Crystal record: Sr2ZnAl6 (C2/m)

Sr2ZnAl6 was built from Ca2ZnAl6 (C2/m) by replacing Ca by Sr.

The geometry is from r2SCAN (500 eV cutoff) under symmetry constraints. Values from PBEsol and the machine-learned potential PET-MAD-S 1.6 follow a separate relaxation.

Computing times, on virtual CPUs of a shared Intel Xeon server
Method | k-points | One run
r2SCAN | 6×6×5 | 89 s on 1 CPU
PBEsol | 6×6×5 | 90 s on 1 CPU
r2SCAN+SOC | 6×6×5 | 97 s on 2 CPUs
HSE06 | 6×6×5 | 82 s on 4 CPUs
HISS | 6×6×5 | 89 s on 4 CPUs
PET-MAD-S 1.6 | n/a | under 1 s on 1 CPU
One run is the wall time to compute the 9-atom cell from scratch, at fixed geometry with those k-points, plus any analysis of its bands, orbitals and charges, which differs between methods.

The resistivity is only the part that phonons cause in a perfect, ordered crystal, by the Boltzmann equation with harmonic phonons and no thermal expansion. In tests, half of 74 compounds measured 1.1 to 2 times r2SCAN's value, or 1.2 to 2.1 times PBEsol's, in part from their defects. A quarter measured more, carbides often several times as much, and a few about a third less than was computed. The mean over directions is the inverse of the mean conductivity, and is near a polycrystal's value.

Property | Method and value
Formation energy (eV/atom) | r2SCAN gives −0.181, PBEsol gives −0.174, PET-MAD-S 1.6 gives −0.180
Volume per atom (Å³) | r2SCAN gives 21.61, PBEsol gives 21.14, PET-MAD-S 1.6 gives 21.66
Resistivity from phonons at 300 K (mean over directions), in μΩ cm | r2SCAN gives 23.0, PBEsol gives 22.4
Bulk modulus (GPa) | PBEsol gives 55, PET-MAD-S 1.6 gives 51

It has no band gap in r2SCAN. It has none in HSE06 or HISS either.

At 0 K, r2SCAN finds no imaginary vibration in a supercell of 72 atoms.

The crystal is monoclinic (C2/m). Its primitive cell in extended XYZ format, in Å:
9
Lattice="5.1113 -3.0202 0.0224 5.1113 3.0202 0.0224 -1.4785 0 6.2934" pbc="T T T"
Al 0.171 0 4.227
Al 8.573 0 2.111
Al 5.985 -1.386 2.223
Al 2.759 1.386 4.116
Al 2.759 -1.386 4.116
Al 5.985 1.386 2.223
Sr 3.407 0 0.833
Sr 5.337 0 5.505
Zn 0 0 0